Crystal record: RbCsCd2As2 (P-3m1)

This crystal was built from RbKZn2P2 (P-3m1) by replacing K by Cs, then replacing P by As, then replacing Zn by Cd.

How was it computed?
Our DFT code relaxed the cell in r2SCAN, with our DFT code's soft PAW datasets, plane waves to 500 eV, Gaussian smearing of 0.1 eV. A copy was also relaxed with the hybrid HSE06 (our DFT code), PBEsol (our DFT code) and the machine-learned potential SevenNet-l3i5.

Computing times, on virtual CPUs of a shared AMD EPYC server
Method | k-points | One run
r2SCAN (our DFT code) | 11×11×4 | 83 s on 1 CPU
r2SCAN (GPAW) | 11×11×4 | not given
PBEsol (our DFT code) | 11×11×4 | 43 s on 1 CPU
r2SCAN+D3(BJ) (GPAW) | 11×11×4 | not given
TASK (VASP) | 11×11×4 | not given
HSE06 (our DFT code) | 10×10×4 | 37 s on 12 CPUs
SevenNet-l3i5 | n/a | under 1 s on 1 CPU
One run is the wall time to compute the 6-atom cell from scratch, at fixed geometry with those k-points, plus any analysis of its bands, orbitals and charges, which differs between methods.

What does the calculation predict?
Property | r2SCAN | HSE06 | PBEsol | SevenNet-l3i5
Band gap (eV) | 0.18 | 0.40 | 0.00 | n/a
Formation energy (eV/atom) | −0.534 | −0.470 | −0.379 | −0.422
Volume per atom (Å³) | 33.78 | 34.19 | 32.79 | 35.78
Bulk modulus (GPa) | n/a | 27 | 28 | 20
Harmonic-mean electron mass (m_e) | n/a | 0.038 | n/a | n/a
Harmonic-mean hole mass (m_e) | n/a | 0.07 | n/a | n/a
Shear modulus (GPa) | n/a | 18 | 17 | 12
Debye temperature from elasticity (K) | n/a | 194 | 192 | 160
Highest TO phonon at Γ (cm⁻¹) | 188 | 190 | 189 | 161

The r2SCAN gap is so narrow that the bands may be crossed or inverted. TASK in the program VASP disagrees on the band gap, giving 0.79 eV.

What is known of its stability?
At 0 K, r2SCAN finds no imaginary vibration at the zone centre.

Where are the atoms?
The crystal is trigonal (P-3m1). Its primitive cell in POSCAR format:
RbCsCd2As2
1.0
4.568 0 0
-2.284 3.956 0
-0.0001 0 11.2166
As Cs Cd Rb
2 1 2 1
Direct
0.3333 0.6667 0.7594
0.6667 0.3333 0.2406
0 0 0.5
0.3333 0.6667 0.2389
0.6667 0.3333 0.7611
0 0 0